Relaxed structures: PbO

In PbO, every Pb atom was replaced by Ca or Cd. Each began in the structure of PbO, and the atoms and the lattice relaxed within its symmetry.

CaO (Fm-3m), relaxed in r2SCAN+rVV10 (VASP):
{"group": "Fm-3m", "cell": {"a": 4.795}, "sites": [["Ca", "4b", 0, 0, 0.5], ["O", "4a", 0, 0, 0]]}

CdO (Fm-3m), relaxed in r2SCAN+rVV10 (VASP):
{"group": "Fm-3m", "cell": {"a": 4.708}, "sites": [["Cd", "4b", 0, 0, 0.5], ["O", "4a", 0, 0, 0]]}
